Relaxed structures from a DFT study of Ti on Sn's site in SnO (P4/nmm)

They can include metastable forms and reference structures, such as a clean host or a free molecule. Learned potentials proposed many of the starting structures, and made any amorphous part.

A periodic cell (O24Sn23Ti, charge +2), relaxed in r2SCAN+rVV10:
48
Lattice="7.5891 -3.7946 4.7668 3.7946 7.5891 -4.7668 -3.7946 7.5891 4.7668" pbc="T T T"
Sn 2.865 2.853 -1.141
Sn 2.891 6.72 -1.146
Sn 6.566 6.677 -1.129
Sn 2.884 10.371 -1.134
O 2.842 4.774 -0.07
O 0.978 6.682 -0.058
O 4.715 2.815 0.006
O 8.553 2.891 0.005
O 6.594 4.763 -0.016
O 0.961 10.396 -0.038
O 2.752 0.939 0.107
O 0.968 2.767 0.103
O 4.716 6.653 0.075
O 2.861 8.545 0.08
O 6.624 8.519 0.068
O 4.737 10.43 0.061
Ti 0.939 0.949 0.754
Sn 0.978 4.813 1.124
Sn 0.92 8.53 1.149
Sn 0.969 12.276 1.139
Sn 4.785 0.953 1.181
Sn 4.717 4.735 1.156
Sn 8.485 4.768 1.154
Sn 4.741 8.542 1.243
Sn 6.639 -0.922 3.621
Sn 2.792 2.783 3.625
Sn 6.635 2.854 3.573
Sn -0.922 6.634 3.626
Sn 6.621 6.62 3.609
Sn 2.874 6.669 3.614
Sn 2.842 10.426 3.621
Sn 6.624 10.415 3.636
O 4.723 -0.951 4.699
O 6.698 0.956 4.747
O 4.712 2.8 4.709
O -0.95 4.72 4.721
O 2.83 4.718 4.696
O 6.609 4.718 4.748
O 0.952 6.676 4.75
O 4.748 6.651 4.801
O 6.678 8.533 4.756
O 2.887 8.559 4.811
O 6.73 -2.824 4.865
O -2.848 6.727 4.872
Sn 4.76 0.941 5.896
Sn 4.72 4.714 5.892
Sn 0.966 4.757 5.895
Sn 4.774 8.555 5.932

A periodic cell (O24Sn23Ti), relaxed in r2SCAN+rVV10:
48
Lattice="7.5891 -3.7946 4.7668 3.7946 7.5891 -4.7668 -3.7946 7.5891 4.7668" pbc="T T T"
Sn 6.582 6.644 -1.178
Sn 2.865 6.685 -1.171
Sn 2.874 10.394 -1.184
Sn 2.862 2.883 -1.141
O 2.81 0.945 0.025
O 0.952 2.821 0.043
O 4.721 2.828 0.03
O 8.56 2.864 0.021
O 2.834 4.742 0.013
O 6.623 4.731 0.049
O 4.724 6.633 0.031
O 0.95 6.659 0.021
O 2.848 8.547 0.026
O 6.634 8.518 -0.009
O 0.949 10.427 0.012
Ti 0.956 0.953 0.639
Sn 4.737 0.952 1.186
Sn 4.734 4.748 1.193
Sn 0.955 4.764 1.165
Sn 8.532 4.759 1.178
Sn 0.943 8.544 1.167
Sn 4.75 8.541 1.162
Sn 0.969 12.317 1.169
Sn 6.615 -0.923 3.613
Sn 2.803 2.8 3.557
Sn 6.64 2.857 3.624
Sn -0.924 6.61 3.615
Sn 6.642 6.633 3.632
Sn 2.865 6.662 3.633
Sn 6.613 10.403 3.613
Sn 2.841 10.441 3.658
O 4.747 -0.959 4.749
O 4.736 2.829 4.75
O 2.845 4.753 4.731
O 6.692 -2.841 4.785
O 6.661 0.947 4.769
O 0.952 2.852 4.774
O -0.949 4.749 4.776
O 6.633 4.74 4.779
O -2.848 6.672 4.805
O 0.95 6.666 4.769
O 4.757 6.656 4.792
O 6.657 8.543 4.778
O 2.864 8.558 4.819
Sn 4.733 0.943 5.907
Sn 0.971 4.743 5.913
Sn 4.717 4.722 5.909
Sn 4.761 8.548 5.952

A periodic cell (O24Sn23Ti, atomic moments summing to 1.4 μB), relaxed in r2SCAN+rVV10:
48
Lattice="7.5891 -3.7946 4.7668 3.7946 7.5891 -4.7668 -3.7946 7.5891 4.7668" pbc="T T T"
Sn 2.859 6.672 -1.164
Sn 6.592 6.686 -1.164
Sn 2.875 10.397 -1.169
Sn 2.862 2.851 -1.126
O 4.748 2.842 0.016
O 8.527 2.86 0.031
O 2.852 4.744 0.001
O 6.625 4.765 -0.025
O 0.95 6.652 0.012
O 4.731 6.654 0.024
O 2.846 8.543 0.021
O 6.631 8.543 0.034
O 0.961 10.436 -0.022
O 4.74 10.433 0.02
O 0.953 14.244 0.038
O 2.86 0.936 0.057
O 0.962 2.818 0.051
O 10.424 4.753 0.075
Ti 0.944 0.934 0.761
Sn 4.752 0.949 1.172
Sn 0.961 4.749 1.163
Sn 4.751 4.756 1.16
Sn 8.508 4.776 1.164
Sn 0.942 8.545 1.151
Sn 4.74 8.546 1.191
Sn 0.975 12.321 1.152
Sn 6.625 -0.948 3.622
Sn 2.813 2.81 3.581
Sn 6.651 2.846 3.608
Sn -0.921 6.635 3.62
Sn 2.853 6.637 3.614
Sn 6.634 6.648 3.617
Sn 2.844 10.434 3.621
Sn 6.603 10.419 3.648
O 4.722 -0.926 4.737
O 4.749 2.827 4.747
O -0.935 4.741 4.749
O 6.668 0.934 4.761
O 2.842 4.73 4.753
O 6.634 4.748 4.757
O 0.961 6.648 4.769
O 4.737 6.639 4.781
O 2.855 8.541 4.772
O 6.64 8.543 4.791
Sn 4.748 0.962 5.913
Sn 0.964 4.74 5.917
Sn 4.735 4.725 5.911
Sn 4.73 8.532 5.943

A periodic cell (O24Sn23Ti, charge -1, atomic moments summing to 0.7 μB), relaxed in r2SCAN+rVV10:
48
Lattice="7.5891 -3.7946 4.7668 3.7946 7.5891 -4.7668 -3.7946 7.5891 4.7668" pbc="T T T"
Sn 6.589 6.637 -1.196
Sn 2.869 6.676 -1.177
Sn 2.883 10.394 -1.194
Sn 2.866 2.878 -1.149
O 2.806 0.951 0.023
O 0.952 2.816 0.047
O 4.722 2.835 0.024
O 8.559 2.863 0.008
O 2.831 4.738 0.022
O 6.629 4.725 0.047
O 4.729 6.63 0.028
O 0.945 6.659 0.014
O 2.852 8.543 0.024
O 6.637 8.51 -0.003
O 0.954 10.432 0.01
O 4.742 10.443 0.025
O 2.848 12.343 0.021
O 0.94 14.265 0.037
Ti 0.944 0.952 0.659
Sn 4.74 0.959 1.203
Sn 4.743 4.749 1.199
Sn 0.954 4.768 1.175
Sn 8.539 4.756 1.187
Sn 0.952 8.548 1.173
Sn 4.757 8.54 1.182
Sn 0.973 12.324 1.183
Sn 6.607 -0.934 3.589
Sn 2.796 2.797 3.561
Sn 6.636 2.854 3.612
Sn -0.923 6.613 3.611
Sn 6.647 6.636 3.621
Sn 2.854 6.657 3.621
Sn 2.839 10.437 3.635
Sn 6.605 10.393 3.582
O 2.839 4.755 4.742
O 6.688 -2.852 4.766
O 4.75 -0.964 4.755
O 6.657 0.941 4.763
O 4.732 2.833 4.762
O 6.633 4.742 4.777
O 0.944 6.676 4.774
O 4.752 6.663 4.785
O 6.657 8.545 4.778
O 2.859 8.56 4.814
Sn 4.742 0.942 5.92
Sn 4.72 4.733 5.916
Sn 0.969 4.756 5.942
Sn 4.763 8.557 5.954

A periodic cell (O24Sn23Ti, charge -1, atomic moments summing to 1.9 μB), relaxed in r2SCAN+rVV10:
48
Lattice="7.5891 -3.7946 4.7668 3.7946 7.5891 -4.7668 -3.7946 7.5891 4.7668" pbc="T T T"
Sn 2.868 6.673 -1.197
Sn 6.588 6.684 -1.201
Sn 2.879 10.397 -1.187
Sn 2.87 2.849 -1.119
O 4.754 2.85 0.013
O 8.513 2.853 0.032
O 2.854 4.739 0.015
O 6.627 4.767 -0.017
O 0.965 6.654 0.003
O 4.724 6.652 0.017
O 2.845 8.544 0.015
O 6.622 8.54 0.027
O 0.959 10.441 -0.016
O 4.733 10.435 0.024
O 2.897 0.935 0.054
O 0.964 2.81 0.061
O 10.393 4.748 0.065
Ti 0.942 0.945 0.786
Sn 4.752 0.954 1.177
Sn 0.972 4.759 1.165
Sn 4.767 4.762 1.174
Sn 8.519 4.776 1.174
Sn 0.955 8.544 1.159
Sn 4.744 8.543 1.196
Sn 0.972 12.336 1.159
Sn 6.607 -0.949 3.627
Sn 2.794 2.801 3.554
Sn 6.66 2.844 3.592
Sn -0.911 6.638 3.634
Sn 2.849 6.625 3.605
Sn 6.64 6.642 3.612
Sn 2.845 10.437 3.612
Sn 6.581 10.42 3.645
O 4.72 -0.914 4.747
O 4.736 2.826 4.726
O 6.668 0.937 4.765
O -0.936 4.748 4.77
O 2.841 4.72 4.758
O 6.638 4.738 4.758
O 0.968 6.636 4.778
O 4.738 6.633 4.777
O -2.846 6.673 4.807
O 2.851 8.535 4.761
O 6.632 8.546 4.79
Sn 4.742 0.974 5.915
Sn 0.97 4.735 5.946
Sn 4.736 4.719 5.907
Sn 4.726 8.526 5.953

A periodic cell (O24Sn23Ti, charge +1, atomic moments summing to 0.7 μB), relaxed in r2SCAN+rVV10:
48
Lattice="7.5891 -3.7946 4.7668 3.7946 7.5891 -4.7668 -3.7946 7.5891 4.7668" pbc="T T T"
Sn 2.87 2.866 -1.153
Sn 2.871 6.693 -1.149
Sn 6.584 6.659 -1.132
Sn 2.866 10.394 -1.141
O 4.721 2.821 0.013
O 8.551 2.881 0.012
O 6.606 4.75 0.014
O 2.839 4.754 -0.04
O 0.966 6.668 -0.023
O 6.625 8.524 0.043
O 0.947 10.412 -0.01
O 4.742 10.437 0.038
O 2.84 12.325 -0.013
O 2.8 0.938 0.055
O 0.967 2.807 0.061
O 4.719 6.647 0.059
O 2.856 8.548 0.055
O 0.944 14.274 0.059
Ti 0.953 0.95 0.691
Sn 0.97 4.79 1.145
Sn 4.77 0.95 1.177
Sn 4.722 4.743 1.17
Sn 8.505 4.763 1.173
Sn 0.935 8.534 1.165
Sn 4.74 8.543 1.212
Sn 0.955 12.296 1.156
Sn 6.623 -0.917 3.614
Sn 2.808 2.803 3.609
Sn 6.642 2.855 3.596
Sn -0.917 6.617 3.616
Sn 6.631 6.621 3.618
Sn 2.87 6.66 3.616
Sn 2.841 10.435 3.63
Sn 6.61 10.408 3.621
O 4.735 -0.949 4.734
O 4.726 2.816 4.728
O 2.843 4.733 4.72
O 6.696 -2.828 4.821
O 6.678 0.953 4.761
O 6.622 4.724 4.766
O 4.751 6.647 4.794
O 0.956 6.664 4.758
O 6.66 8.538 4.755
O 2.874 8.556 4.804
Sn 4.745 0.951 5.909
Sn 0.969 4.748 5.907
Sn 4.728 4.72 5.906
Sn 4.764 8.547 5.932

A periodic cell (O50Sn49Ti, charge +1, atomic moments summing to 0.7 μB), relaxed in r2SCAN+rVV10:
100
Lattice="0 -11.3837 4.7668 -7.5891 3.7946 9.5336 -11.3837 3.7946 -4.7668" pbc="T T T"
Sn -12.323 -0.939 -1.16
Sn -8.546 -0.941 -1.158
Sn -12.307 2.885 -1.141
Sn -8.574 2.884 -1.149
O -10.43 -4.798 0.041
O -12.312 -2.86 -0.009
O -8.559 -2.856 -0.003
O -4.745 -2.844 0.025
O -6.667 -0.951 0.015
O -10.436 -0.948 0.012
O -2.846 -0.933 0
O -12.322 0.971 -0.027
O -8.553 0.972 -0.028
O -4.764 0.956 0.012
O -14.222 2.858 -0.023
O -10.437 2.863 0.035
Ti -10.434 -6.648 0.671
Sn -14.218 0.959 1.133
Sn -6.67 0.969 1.147
Sn -14.242 4.742 1.146
Sn -6.616 -6.645 1.172
Sn -10.437 -2.831 1.177
Sn -6.65 -2.845 1.16
Sn -2.838 -2.846 1.162
Sn -10.438 0.958 1.153
Sn -2.878 0.951 1.172
Sn -4.754 -8.541 3.606
Sn -0.979 -8.518 3.609
Sn -12.301 -4.781 3.62
Sn -8.57 -4.778 3.62
Sn -4.728 -4.749 3.612
Sn -12.332 -0.954 3.606
Sn -8.543 -0.955 3.605
Sn -4.75 -0.952 3.615
Sn -16.129 2.828 3.616
Sn -12.344 2.848 3.627
Sn -8.541 2.848 3.616
O -6.66 -8.521 4.741
O -14.215 -4.759 4.739
O -6.646 -4.757 4.73
O -12.32 -2.87 4.742
O -8.55 -2.87 4.743
O -0.9 -10.437 4.815
O -2.84 -8.558 4.761
O -12.332 -6.64 4.816
O -8.546 -6.638 4.81
O -4.722 -6.647 4.767
O -10.437 -4.757 4.805
O -2.823 -4.752 4.77
O -4.738 -2.853 4.759
O -14.217 -0.962 4.769
O -6.651 -0.959 4.762
O -10.439 -0.949 4.764
O -16.121 0.935 4.769
O -12.338 0.944 4.769
O -8.542 0.945 4.758
O -4.754 0.944 4.76
O -14.243 2.848 4.787
O -10.443 2.844 4.766
O -6.638 2.841 4.757
O -16.143 4.75 4.763
O -12.346 4.744 4.788
O -18.025 6.684 4.806
Sn -6.631 -6.637 5.918
Sn -2.838 -6.643 5.928
Sn -14.213 -2.866 5.898
Sn -6.648 -2.865 5.9
Sn -10.435 -2.847 5.921
Sn -14.227 0.937 5.92
Sn -10.438 0.945 5.911
Sn -6.647 0.942 5.909
Sn -18.018 4.722 5.946
Sn -14.236 4.742 5.934
Sn -10.436 -6.639 5.974
Sn -4.744 -8.544 8.369
Sn -16.091 -4.775 8.374
Sn -8.534 -4.76 8.389
Sn -4.733 -4.755 8.379
Sn -12.317 -4.747 8.395
Sn -8.527 -0.964 8.383
Sn -16.092 -0.924 8.382
Sn -12.316 -0.949 8.398
Sn -12.356 2.845 8.397
Sn -8.573 2.813 8.38
O -4.731 -6.655 9.526
O -8.538 -6.648 9.549
O -10.43 -4.754 9.549
O -6.631 -4.756 9.528
O -14.235 -4.731 9.536
O -8.531 -2.858 9.536
O -14.234 -0.967 9.539
O -8.516 0.955 9.536
O -16.173 -2.855 9.579
O -12.317 -2.847 9.554
O -6.636 -0.959 9.554
O -10.418 -0.945 9.551
Sn -10.437 -6.651 10.692
Sn -6.629 -6.653 10.681
Sn -10.419 -2.854 10.693
Sn -6.634 -2.866 10.686

A periodic cell (O24Sn23Ti, charge +2), relaxed in HSE06:
48
Lattice="7.5891 -3.7946 4.7668 3.7946 7.5891 -4.7668 -3.7946 7.5891 4.7668" pbc="T T T"
Sn 2.876 2.865 -1.136
Sn 2.893 6.72 -1.131
Sn 6.563 6.678 -1.109
Sn 2.886 10.372 -1.119
O 2.836 4.772 -0.077
O 0.986 6.684 -0.06
O 4.711 2.809 -0.001
O 8.558 2.896 0.007
O 6.59 4.767 -0.009
O 0.964 10.394 -0.038
O 2.735 0.937 0.1
O 0.974 2.748 0.101
O 4.712 6.65 0.079
O 2.867 8.548 0.073
O 6.62 8.518 0.07
O 4.738 10.435 0.063
Ti 0.946 0.95 0.718
Sn 4.712 4.736 1.145
Sn 0.98 4.817 1.107
Sn 8.476 4.768 1.144
Sn 0.929 8.53 1.135
Sn 0.966 12.268 1.123
Sn 4.791 0.954 1.162
Sn 4.739 8.543 1.23
Sn 6.621 -0.909 3.636
Sn 2.792 2.787 3.644
Sn 6.634 2.857 3.588
Sn -0.908 6.617 3.638
Sn 6.622 6.614 3.622
Sn 2.877 6.663 3.628
Sn 2.846 10.43 3.636
Sn 6.609 10.403 3.649
O 4.722 -0.952 4.702
O 6.699 0.955 4.747
O 4.71 2.796 4.708
O -0.956 4.72 4.722
O 2.831 4.718 4.703
O 0.951 6.678 4.75
O 6.607 4.714 4.752
O 4.75 6.649 4.8
O 6.677 8.536 4.752
O 2.887 8.563 4.811
O 6.752 -2.819 4.869
O -2.85 6.746 4.875
Sn 4.752 0.948 5.886
Sn 4.723 4.716 5.884
Sn 0.967 4.754 5.887
Sn 4.77 8.548 5.921

A periodic cell (O24Sn23Ti, charge +1, net moment 1 μB), relaxed in HSE06:
48
Lattice="7.5891 -3.7946 4.7668 3.7946 7.5891 -4.7668 -3.7946 7.5891 4.7668" pbc="T T T"
Sn 2.874 2.864 -1.137
Sn 2.874 6.693 -1.123
Sn 6.591 6.661 -1.121
Sn 2.866 10.401 -1.118
O 4.726 2.822 0.009
O 8.55 2.873 0.015
O 2.843 4.758 -0.043
O 6.609 4.757 0.008
O 0.97 6.661 -0.023
O 6.623 8.526 0.044
O 0.948 10.419 -0.012
O 4.746 10.438 0.041
O 2.805 0.938 0.053
O 0.97 2.809 0.052
O 4.728 6.653 0.066
O 2.865 8.553 0.058
O 0.945 14.272 0.051
Ti 0.952 0.95 0.63
Sn 0.969 4.777 1.127
Sn 8.51 4.76 1.149
Sn 0.937 8.536 1.141
Sn 0.958 12.309 1.132
Sn 4.768 0.95 1.163
Sn 4.726 4.741 1.153
Sn 4.745 8.549 1.214
Sn 6.617 -0.921 3.638
Sn 2.813 2.807 3.623
Sn 6.636 2.851 3.614
Sn -0.917 6.618 3.633
Sn 6.626 6.622 3.634
Sn 2.866 6.651 3.631
Sn 2.845 10.436 3.645
Sn 6.61 10.412 3.641
O 4.726 -0.945 4.738
O 4.719 2.815 4.731
O 2.839 4.725 4.722
O 6.689 -2.829 4.82
O 6.673 0.951 4.764
O -0.948 4.735 4.751
O 6.618 4.723 4.766
O 4.746 6.644 4.796
O 0.956 6.662 4.76
O 6.652 8.539 4.759
O 2.871 8.552 4.799
Sn 4.743 0.954 5.9
Sn 0.968 4.748 5.901
Sn 4.725 4.72 5.897
Sn 4.755 8.54 5.924

A periodic cell (O24Sn23Ti, charge -1, net moment 1 μB), relaxed in HSE06:
48
Lattice="7.5891 -3.7946 4.7668 3.7946 7.5891 -4.7668 -3.7946 7.5891 4.7668" pbc="T T T"
Sn 6.587 6.64 -1.178
Sn 2.863 6.671 -1.166
Sn 2.873 10.409 -1.159
Sn 2.871 2.889 -1.15
O 2.817 0.958 -0.003
O 0.968 2.824 0.042
O 4.725 2.846 0.023
O 8.551 2.853 0.011
O 2.84 4.741 0.019
O 6.63 4.724 0.047
O 4.728 6.635 0.022
O 0.945 6.662 0.013
O 2.854 8.543 0.017
O 6.637 8.512 0.004
O 0.941 10.434 0.01
O 4.753 10.441 0.024
O 0.938 14.255 0.022
Ti 0.952 0.951 0.609
Sn 4.726 0.963 1.169
Sn 0.959 4.771 1.161
Sn 4.743 4.762 1.186
Sn 8.538 4.756 1.167
Sn 4.753 8.54 1.175
Sn 0.951 8.551 1.153
Sn 0.969 12.333 1.167
Sn 6.618 -0.943 3.624
Sn 2.808 2.79 3.584
Sn 6.638 2.848 3.627
Sn -0.928 6.605 3.619
Sn 2.856 6.648 3.628
Sn 6.634 6.635 3.637
Sn 6.604 10.387 3.614
Sn 2.836 10.434 3.65
O 2.852 4.753 4.746
O 6.68 -2.86 4.78
O 4.755 -0.961 4.753
O 6.658 0.943 4.766
O 4.739 2.839 4.767
O 6.626 4.74 4.775
O -0.942 4.763 4.801
O 0.947 6.672 4.77
O 4.745 6.652 4.792
O 6.645 8.537 4.785
O 2.854 8.553 4.808
Sn 4.743 0.945 5.911
Sn 4.721 4.732 5.93
Sn 0.973 4.754 5.921
Sn 4.753 8.549 5.948

A periodic cell (O24Sn23Ti, net moment 2 μB), relaxed in HSE06:
48
Lattice="7.5891 -3.7946 4.7668 3.7946 7.5891 -4.7668 -3.7946 7.5891 4.7668" pbc="T T T"
Sn 2.911 2.856 -1.132
Sn 2.852 6.657 -1.142
Sn 6.61 6.668 -1.146
Sn 2.844 10.426 -1.149
O 0.967 2.815 -0.003
O 8.504 2.842 0.046
O 4.772 2.861 0.037
O 2.861 4.739 0.007
O 10.357 4.749 0.043
O 6.636 4.769 -0.006
O 0.959 6.638 0.016
O 4.731 6.655 0.021
O 8.501 6.676 0.001
O 2.838 8.546 0.005
O 6.62 8.554 0.014
O 4.733 10.436 0
O 0.948 10.451 0.013
Ti 0.958 0.954 0.624
Sn 0.963 4.728 1.138
Sn 0.951 8.541 1.145
Sn 0.957 12.354 1.145
Sn 4.754 0.945 1.166
Sn 4.758 4.761 1.159
Sn 8.52 4.766 1.166
Sn 4.733 8.55 1.153
Sn 6.582 -0.942 3.632
Sn 2.825 2.82 3.603
Sn 6.65 2.839 3.632
Sn -0.884 6.626 3.632
Sn 2.859 6.63 3.644
Sn 6.568 10.423 3.647
Sn 6.636 6.648 3.651
Sn 2.844 10.438 3.65
O 4.746 2.832 4.747
O 6.654 0.93 4.777
O -0.943 4.749 4.771
O 2.856 4.712 4.759
O 6.644 4.744 4.775
O 0.982 6.615 4.79
O 4.74 6.632 4.801
O -2.844 6.675 4.765
O -0.858 8.53 4.788
O 2.847 8.528 4.777
O 6.627 8.554 4.799
Sn 4.732 0.964 5.908
Sn 0.961 4.725 5.909
Sn 4.74 4.719 5.905
Sn 4.726 8.532 5.937

A periodic cell (O24Sn23Ti, charge +2), relaxed in DD-RSH-CAM:
48
Lattice="7.5891 -3.7946 4.7668 3.7946 7.5891 -4.7668 -3.7946 7.5891 4.7668" pbc="T T T"
Sn 2.881 2.874 -1.12
Sn 2.885 6.712 -1.115
Sn 6.569 6.674 -1.093
Sn 2.88 10.376 -1.103
O 2.839 4.772 -0.065
O 4.713 2.814 0.002
O 8.557 2.894 0.013
O 6.594 4.768 -0.004
O 0.985 6.682 -0.049
O 0.964 10.396 -0.03
O 2.732 0.938 0.085
O 0.974 2.747 0.092
O 4.712 6.649 0.067
O 2.864 8.546 0.061
O 6.62 8.519 0.06
O 4.737 10.435 0.053
Ti 0.948 0.95 0.678
Sn 4.785 0.955 1.143
Sn 4.718 4.742 1.13
Sn 0.977 4.811 1.094
Sn 8.481 4.768 1.13
Sn 0.932 8.531 1.12
Sn 0.967 12.273 1.11
Sn 4.737 8.541 1.196
Sn 6.636 2.857 3.609
Sn 6.625 6.617 3.643
Sn 2.874 6.662 3.647
Sn 6.614 -0.905 3.654
Sn 2.796 2.792 3.657
Sn -0.903 6.61 3.654
Sn 2.846 10.43 3.658
Sn 6.605 10.396 3.67
O 4.721 -0.95 4.712
O 6.697 0.955 4.749
O 4.71 2.799 4.711
O -0.953 4.719 4.729
O 2.83 4.717 4.708
O 6.609 4.716 4.753
O 4.75 6.648 4.798
O 0.951 6.673 4.755
O 6.675 8.535 4.761
O 2.884 8.562 4.811
O 6.754 -2.82 4.863
O -2.849 6.747 4.87
Sn 4.746 0.953 5.87
Sn 0.97 4.747 5.872
Sn 4.725 4.718 5.868
Sn 4.763 8.544 5.908

A periodic cell (O24Sn23Ti, charge +1, net moment 1 μB), relaxed in DD-RSH-CAM:
48
Lattice="7.5891 -3.7946 4.7668 3.7946 7.5891 -4.7668 -3.7946 7.5891 4.7668" pbc="T T T"
Sn 2.883 2.872 -1.13
Sn 2.872 6.687 -1.101
Sn 6.595 6.663 -1.09
Sn 2.863 10.403 -1.097
O 2.81 0.938 0.037
O 0.971 2.814 0.037
O 4.729 2.826 0.008
O 8.546 2.876 0.018
O 2.848 4.759 -0.038
O 6.614 4.759 0.006
O 0.974 6.66 -0.019
O 0.95 10.42 -0.008
O 4.743 10.439 0.045
O 2.843 12.32 -0.013
O 4.726 6.649 0.067
O 6.626 8.529 0.052
O 2.859 8.551 0.058
Ti 0.953 0.951 0.605
Sn 4.764 0.95 1.143
Sn 4.734 4.743 1.138
Sn 0.968 4.771 1.114
Sn 8.512 4.76 1.143
Sn 0.936 8.536 1.134
Sn 0.954 12.313 1.126
Sn 4.743 8.547 1.189
Sn 6.609 -0.913 3.643
Sn 6.641 2.851 3.627
Sn -0.908 6.61 3.642
Sn 2.863 6.65 3.648
Sn 2.814 2.81 3.654
Sn 6.628 6.624 3.652
Sn 2.844 10.434 3.66
Sn 6.6 10.404 3.654
O 4.727 -0.944 4.743
O 4.72 2.817 4.731
O 2.84 4.723 4.728
O 6.682 -2.827 4.812
O 6.672 0.952 4.764
O 6.623 4.723 4.766
O 4.745 6.642 4.793
O -2.85 6.677 4.807
O 0.956 6.657 4.762
O 6.65 8.538 4.764
O 2.867 8.552 4.797
Sn 4.743 0.958 5.886
Sn 0.967 4.745 5.884
Sn 4.73 4.723 5.878
Sn 4.749 8.538 5.905

A periodic cell (O24Sn23Ti, charge -1, net moment 1 μB), relaxed in DD-RSH-CAM:
48
Lattice="7.5891 -3.7946 4.7668 3.7946 7.5891 -4.7668 -3.7946 7.5891 4.7668" pbc="T T T"
Sn 6.587 6.652 -1.164
Sn 2.874 2.9 -1.14
Sn 2.862 6.673 -1.138
Sn 2.87 10.414 -1.146
O 0.963 2.822 0.019
O 4.728 2.841 0.02
O 8.552 2.857 0.014
O 2.845 4.742 0.024
O 6.637 4.728 0.047
O 4.733 6.635 0.028
O 0.947 6.658 0.021
O 2.851 8.549 0.019
O 6.638 8.516 0.008
O 0.944 10.439 0.012
O 2.853 12.349 0.038
Ti 0.961 0.946 0.595
Sn 4.706 0.953 1.142
Sn 0.958 4.756 1.149
Sn 0.948 8.551 1.135
Sn 4.746 4.756 1.167
Sn 8.54 4.76 1.153
Sn 4.753 8.543 1.157
Sn 0.969 12.339 1.165
Sn 6.61 -0.933 3.627
Sn 2.811 2.794 3.604
Sn -0.923 6.587 3.619
Sn 6.601 10.387 3.63
Sn 6.635 2.848 3.652
Sn 2.858 6.643 3.662
Sn 6.631 6.645 3.665
Sn 2.837 10.44 3.674
O 4.76 -0.962 4.747
O -0.969 8.541 4.727
O 6.678 -2.856 4.777
O 6.657 0.941 4.767
O 4.741 2.831 4.772
O 0.958 2.856 4.792
O 6.633 4.745 4.77
O 2.851 4.754 4.758
O -2.853 6.656 4.77
O 0.946 6.658 4.766
O 4.747 6.656 4.798
O 6.642 8.545 4.799
O 2.846 8.556 4.803
Sn 4.743 0.937 5.899
Sn 4.722 4.728 5.901
Sn 0.969 4.751 5.914
Sn 4.742 8.552 5.931

A periodic cell (O24Sn23Ti, net moment 2 μB), relaxed in DD-RSH-CAM:
48
Lattice="7.5891 -3.7946 4.7668 3.7946 7.5891 -4.7668 -3.7946 7.5891 4.7668" pbc="T T T"
Sn 2.85 2.841 -1.109
Sn 2.873 6.679 -1.113
Sn 6.606 6.675 -1.107
Sn 2.867 10.403 -1.108
O 2.866 0.942 0.018
O 4.749 2.848 0.009
O 0.965 2.862 0.013
O 8.527 2.858 0.024
O 2.864 4.766 -0.031
O 6.624 4.77 -0.015
O 10.419 4.752 0.025
O 0.969 6.657 -0.023
O 4.737 6.656 0.047
O 2.853 8.542 0.045
O 6.629 8.544 0.049
O 0.954 10.427 -0.018
O 4.743 10.427 0.04
O 0.947 14.212 0.012
Ti 0.953 0.949 0.782
Sn 4.744 0.951 1.133
Sn 4.742 4.745 1.124
Sn 0.97 4.754 1.103
Sn 8.53 4.764 1.124
Sn 0.94 8.537 1.129
Sn 0.957 12.328 1.114
Sn 4.743 8.545 1.184
Sn 2.81 2.807 3.642
Sn 6.645 2.846 3.632
Sn 2.846 6.644 3.648
Sn 6.643 -0.946 3.66
Sn -0.943 6.638 3.659
Sn 6.63 6.637 3.655
Sn 2.846 10.436 3.656
Sn 6.628 10.432 3.676
O 4.722 -0.924 4.749
O 4.727 2.829 4.735
O 2.837 4.714 4.733
O 6.658 0.957 4.766
O -0.936 4.722 4.753
O 6.63 4.737 4.77
O 0.962 6.638 4.774
O 4.733 6.635 4.789
O 2.855 8.541 4.778
O 6.631 8.53 4.778
Sn 4.752 0.96 5.885
Sn 0.958 4.743 5.886
Sn 4.726 4.724 5.877
Sn 4.739 8.539 5.901

A periodic cell (O24Sn23Ti), relaxed in HSE06:
48
Lattice="7.5891 -3.7946 4.7668 3.7946 7.5891 -4.7668 -3.7946 7.5891 4.7668" pbc="T T T"
Sn 6.595 6.649 -1.157
Sn 2.866 10.406 -1.151
Sn 2.87 2.883 -1.143
Sn 2.859 6.673 -1.144
O 2.824 0.948 0.017
O 0.956 2.827 0.032
O 4.726 2.832 0.023
O 8.553 2.86 0.02
O 2.839 4.739 0.008
O 6.629 4.735 0.04
O 4.732 6.638 0.029
O 0.948 6.652 0.018
O 2.849 8.545 0.025
O 6.637 8.526 0
O 0.945 10.429 0.014
Ti 0.958 0.954 0.589
Sn 0.966 12.327 1.149
Sn 4.729 0.953 1.177
Sn 4.738 4.748 1.171
Sn 0.959 4.756 1.155
Sn 8.537 4.759 1.164
Sn 0.944 8.541 1.151
Sn 4.749 8.541 1.157
Sn 6.612 -0.923 3.617
Sn 2.813 2.807 3.579
Sn 6.638 2.853 3.633
Sn -0.92 6.608 3.622
Sn 2.86 6.653 3.637
Sn 6.612 10.403 3.628
Sn 6.638 6.636 3.65
Sn 2.843 10.439 3.661
O 2.847 4.75 4.744
O 6.68 -2.841 4.788
O 4.751 -0.953 4.756
O 6.659 0.945 4.77
O 0.956 2.85 4.778
O 4.739 2.835 4.76
O 6.628 4.739 4.782
O -0.945 4.752 4.777
O 4.746 6.649 4.796
O -2.845 6.667 4.797
O 0.95 6.661 4.772
O 6.647 8.544 4.782
O 2.853 8.551 4.811
Sn 4.737 0.948 5.904
Sn 0.967 4.742 5.908
Sn 4.717 4.723 5.919
Sn 4.749 8.545 5.938
